Relaxed structures: CePdAl3

Films of CePdAl3 with (100) faces were cut to different thicknesses. Each has the bulk's composition, and bare surfaces. The in-plane lattice was held at the bulk's, and all atoms relaxed.

CePdAl3 (I4mm), relaxed in r2SCAN+D3(BJ):
{"group": "I4mm", "cell": {"a": 4.247, "c": 10.629}, "sites": [["Al", "2a", 0, 0, 0.4126], ["Al", "4b", 0, 0.5, 0.2573], ["Ce", "2a", 0, 0, 0.9961], ["Pd", "2a", 0, 0, 0.6394]]}

The (100) surface of CePdAl3 (I4mm), 4.3 Å film, relaxed in r2SCAN:
10
Lattice="4.2722 0 0 0 10.6746 0 0 0 15.1251" pbc="T T F"
Al 2.136 1.05 6.33
Pd 2.136 9.205 6.4
Al 0 2.683 6.551
Al 0 7.83 6.579
Ce 2.136 5.25 6.828
Ce 0 10.587 8.297
Al 2.136 2.493 8.546
Al 2.136 8.02 8.574
Pd 0 3.868 8.725
Al 0 6.388 8.795

The (100) surface of CePdAl3 (I4mm), 4.3 Å film, relaxed in PBEsol:
10
Lattice="4.2501 0 0 0 10.6184 0 0 0 15.1251" pbc="T T F"
Al 2.125 1.037 6.276
Al 0 2.675 6.485
Pd 2.125 9.152 6.464
Al 0 7.778 6.592
Ce 2.125 5.238 6.888
Ce 0 10.548 8.237
Al 2.125 2.469 8.533
Al 2.125 7.984 8.64
Pd 0 3.843 8.661
Al 0 6.347 8.849

The (100) surface of CePdAl3 (I4mm), 4.3 Å film, relaxed in r2SCAN+D3(BJ):
10
Lattice="4.2468 0 0 0 10.6288 0 0 0 15.1251" pbc="T T F"
Al 2.123 1.049 6.328
Pd 2.123 9.163 6.386
Al 0 2.679 6.553
Al 0 7.787 6.571
Ce 2.123 5.227 6.818
Ce 0 10.542 8.308
Al 2.123 2.473 8.554
Al 2.123 7.994 8.572
Pd 0 3.849 8.739
Al 0 6.364 8.798

The (100) surface of CePdAl3 (I4mm), 6.4 Å film, relaxed in r2SCAN:
15
Lattice="4.2722 0 0 0 10.6746 0 0 0 17.2501" pbc="T T F"
Al 2.136 1.059 6.408
Al 0 2.656 6.453
Ce 2.136 5.236 6.578
Al 0 7.933 6.597
Pd 2.136 9.218 6.581
Ce 0 0.043 8.625
Al 2.136 2.536 8.625
Pd 0 3.847 8.625
Al 0 6.238 8.625
Al 2.136 7.85 8.625
Ce 2.136 5.236 10.672
Al 0 7.933 10.653
Pd 2.136 9.218 10.669
Al 2.136 1.059 10.842
Al 0 2.656 10.797

The (100) surface of CePdAl3 (I4mm), 6.4 Å film, relaxed in PBEsol:
15
Lattice="4.2501 0 0 0 10.6184 0 0 0 17.2501" pbc="T T F"
Al 2.125 1.042 6.409
Al 0 2.657 6.45
Ce 2.125 5.208 6.621
Al 0 7.885 6.565
Pd 2.125 9.176 6.596
Ce 0 0.016 8.625
Al 2.125 2.519 8.625
Pd 0 3.836 8.625
Al 0 6.223 8.625
Al 2.125 7.808 8.625
Ce 2.125 5.208 10.63
Al 0 7.885 10.685
Pd 2.125 9.176 10.654
Al 2.125 1.042 10.841
Al 0 2.657 10.8

The (100) surface of CePdAl3 (I4mm), 6.4 Å film, relaxed in r2SCAN+D3(BJ):
15
Lattice="4.2468 0 0 0 10.6288 0 0 0 17.2501" pbc="T T F"
Al 2.123 1.057 6.402
Al 0 2.655 6.448
Ce 2.123 5.217 6.566
Al 0 7.886 6.589
Pd 2.123 9.179 6.577
Ce 0 0.036 8.625
Al 2.123 2.522 8.625
Pd 0 3.828 8.625
Al 0 6.211 8.625
Al 2.123 7.819 8.625
Ce 2.123 5.217 10.684
Al 0 7.886 10.661
Pd 2.123 9.179 10.674
Al 2.123 1.057 10.848
Al 0 2.655 10.802

The (100) surface of CePdAl3 (I4mm), 8.5 Å film, relaxed in r2SCAN:
20
Lattice="4.2722 0 0 0 10.6746 0 0 0 19.3752" pbc="T T F"
Al 2.136 1.065 6.333
Al 0 2.651 6.463
Ce 2.136 5.328 6.622
Al 0 7.868 6.553
Pd 2.136 9.195 6.559
Ce 0 0.004 8.487
Al 2.136 2.583 8.597
Pd 0 3.86 8.623
Al 2.136 7.883 8.647
Al 0 6.263 8.705
Al 2.136 0.926 10.671
Al 0 2.546 10.728
Al 0 7.92 10.778
Pd 2.136 9.197 10.752
Ce 2.136 5.341 10.888
Al 2.136 2.531 12.822
Pd 0 3.858 12.816
Ce 0 10.665 12.753
Al 2.136 7.988 12.912
Al 0 6.402 13.042

The (100) surface of CePdAl3 (I4mm), 8.5 Å film, relaxed in PBEsol:
20
Lattice="4.2501 0 0 0 10.6184 0 0 0 19.3752" pbc="T T F"
Al 2.125 1.038 6.326
Al 0 2.644 6.44
Al 0 7.828 6.568
Pd 2.125 9.149 6.597
Ce 2.125 5.305 6.672
Ce 0 10.613 8.484
Al 2.125 2.566 8.576
Pd 0 3.846 8.595
Al 0 6.235 8.734
Al 2.125 7.847 8.683
Al 2.125 0.926 10.641
Al 0 2.538 10.692
Al 0 7.876 10.8
Pd 2.125 9.156 10.78
Ce 2.125 5.304 10.891
Ce 0 10.614 12.703
Al 2.125 2.519 12.807
Pd 0 3.84 12.778
Al 2.125 7.953 12.935
Al 0 6.347 13.05

The (100) surface of CePdAl3 (I4mm), 8.5 Å film, relaxed in r2SCAN+D3(BJ):
20
Lattice="4.2468 0 0 0 10.6288 0 0 0 19.3752" pbc="T T F"
Al 2.123 1.071 6.337
Al 0 2.656 6.469
Al 0 7.828 6.55
Ce 2.123 5.295 6.608
Pd 2.123 9.164 6.552
Ce 0 0.001 8.493
Al 2.123 2.565 8.605
Pd 0 3.84 8.642
Al 2.123 7.847 8.635
Al 0 6.233 8.698
Al 2.123 0.919 10.677
Al 0 2.532 10.74
Pd 2.123 9.154 10.733
Al 0 7.879 10.77
Ce 2.123 5.316 10.883
Al 2.123 2.513 12.826
Pd 0 3.849 12.823
Ce 0 10.609 12.767
Al 2.123 7.97 12.907
Al 0 6.386 13.038

The (100) surface of CePdAl3 (I4mm), 10.6 Å film, relaxed in r2SCAN:
25
Lattice="4.2722 0 0 0 10.6746 0 0 0 21.5002" pbc="T T F"
Al 2.136 1.065 6.363
Al 0 2.647 6.485
Al 0 7.871 6.475
Pd 2.136 9.199 6.509
Ce 2.136 5.331 6.597
Ce 0 0.005 8.513
Al 2.136 2.555 8.63
Pd 0 3.865 8.632
Al 0 6.292 8.633
Al 2.136 7.922 8.602
Al 2.136 0.893 10.75
Al 0 2.558 10.75
Ce 2.136 5.347 10.75
Al 0 7.951 10.75
Pd 2.136 9.164 10.75
Al 2.136 2.555 12.87
Pd 0 3.865 12.869
Al 0 6.292 12.868
Al 2.136 7.922 12.898
Ce 0 0.005 12.987
Ce 2.136 5.331 14.903
Al 0 2.647 15.015
Al 0 7.871 15.025
Pd 2.136 9.199 14.991
Al 2.136 1.065 15.137

The (100) surface of CePdAl3 (I4mm), 10.6 Å film, relaxed in PBEsol:
25
Lattice="4.2501 0 0 0 10.6184 0 0 0 21.5002" pbc="T T F"
Al 2.125 1.048 6.373
Al 0 2.65 6.478
Al 0 7.832 6.486
Pd 2.125 9.157 6.542
Ce 2.125 5.293 6.645
Ce 0 -0.001 8.52
Al 2.125 2.54 8.635
Pd 0 3.845 8.632
Al 2.125 7.878 8.623
Al 0 6.257 8.652
Al 2.125 0.892 10.75
Al 0 2.552 10.75
Ce 2.125 5.305 10.75
Al 0 7.914 10.75
Pd 2.125 9.126 10.75
Al 0 6.257 12.848
Al 2.125 2.54 12.865
Pd 0 3.845 12.868
Al 2.125 7.878 12.877
Ce 0 -0.001 12.981
Ce 2.125 5.293 14.855
Al 0 2.65 15.022
Al 0 7.832 15.014
Pd 2.125 9.157 14.959
Al 2.125 1.048 15.127

The (100) surface of CePdAl3 (I4mm), 10.6 Å film, relaxed in r2SCAN+D3(BJ):
25
Lattice="4.2468 0 0 0 10.6288 0 0 0 21.5002" pbc="T T F"
Al 2.123 1.067 6.368
Al 0 2.648 6.489
Al 0 7.833 6.482
Pd 2.123 9.166 6.515
Ce 2.123 5.303 6.593
Ce 0 0.004 8.522
Al 2.123 2.539 8.636
Pd 0 3.848 8.643
Al 0 6.264 8.638
Al 2.123 7.888 8.606
Al 2.123 0.889 10.75
Al 0 2.542 10.75
Ce 2.123 5.32 10.75
Al 0 7.908 10.75
Pd 2.123 9.126 10.75
Al 2.123 2.539 12.864
Pd 0 3.848 12.857
Al 0 6.264 12.863
Al 2.123 7.888 12.894
Ce 0 0.004 12.978
Ce 2.123 5.303 14.907
Al 0 2.648 15.011
Al 0 7.833 15.018
Pd 2.123 9.166 14.985
Al 2.123 1.067 15.132
